Zr2Sn2S7Se (Pm)

The starting structure is that of SnS2 (P-3m1), with 1/2 of the Sn replaced by Zr and 1/8 of the S replaced by Se in one ordered arrangement.

The geometry is from HSE06+D3 (VASP, 450 eV cutoff) under symmetry constraints. Values from r2SCAN+D3(BJ) (our DFT code) and the machine-learned potential PET-MAD-S 1.6+D3(BJ) follow a separate relaxation.

Computing times, on virtual CPUs of a shared AMD EPYC server
Method | k-points | One run
HSE06+D3 (VASP) | 2×2×2 | not given
r2SCAN+D3(BJ) (our DFT code) | 5×4×4 | 1.8 min on 1 CPU
r2SCAN+rVV10 (our DFT code) | 5×4×4 | 69 s on 1 CPU
HSE12 (VASP) | 3×3×3 | not given
PET-MAD-S 1.6+D3(BJ) | n/a | under 1 s on 1 CPU
One run is the wall time to compute the 12-atom cell from scratch, at fixed geometry with those k-points, plus any analysis of its bands, orbitals and charges, which differs between methods. Semilocal runs correct the energies, forces and stresses of HSE06+D3 (VASP) and HSE12 (VASP) for a coarse k-mesh, and a single run's time leaves them out.

The formation energy's elemental references include the S8 molecule. HSE06+D3 (VASP): In tests on layered crystals, this functional mostly had a layer's own lattice within 1%, but put the layers 2 to 3% too far apart. The HSE06+D3 k-mesh is coarse, which can put its gap about 0.1 eV off.

The crystal is monoclinic (Pm). Its primitive cell in extended XYZ format, in Å:
12
Lattice="6.0997 0 -0.0909 0 7.3186 0 -0.0994 0 6.4396" pbc="T T T"
S 1.445 5.48 1.078
S 1.398 0 4.242
S 4.591 1.82 5.314
S 1.445 1.839 1.078
S 4.614 3.659 2.059
S 1.359 3.659 4.261
S 4.591 5.498 5.314
Se 4.495 0 2.053
Zr 0.015 0 6.383
Zr 0.001 3.659 0.024
Sn 6.024 1.845 3.143
Sn 6.024 5.474 3.143

At 0 K, rVV10 in our DFT code finds no imaginary vibration at the zone centre.

Method | Band gap (eV) | Formation energy (eV/atom) | Volume per atom (Å³) | Bulk modulus (GPa)
HSE06+D3 | 0.92 | n/a | 23.95 | n/a
r2SCAN+D3(BJ) | 0.27 | −1.150 | 23.54 | n/a
PET-MAD-S 1.6+D3(BJ) | n/a | −1.187 | 23.41 | 34

In HSE06+D3 the conduction edge is mainly Sn s and Zr d. rVV10 in our DFT code disagrees on the band gap, giving 0.00 eV. The hybrid HSE12 in the program VASP disagrees on the band gap, giving 1.17 eV.